Relaxed structures: NbO2

In NbO2, every Nb atom was replaced by Si, V, Ge or Ta. Each began in the structure of NbO2, and the atoms and the lattice relaxed within its symmetry.

NbO2 (P42/mnm), unstable to distortion according to a learned potential, relaxed in PBE (GPAW):
{"group": "P4_2/mnm", "cell": {"a": 4.952, "c": 2.912}, "sites": [["Nb", "2a", 0, 0, 0], ["O", "4f", 0.2108, 0.7892, 0.5]]}

VO2 (P42/mnm), held on the lattice of NbO2, spin-polarized, relaxed in PBE (GPAW):
{"group": "P4_2/mnm", "cell": {"a": 4.952, "c": 2.911}, "sites": [["O", "4f", 0.185, 0.815, 0.5], ["V", "2a", 0, 0, 0]]}
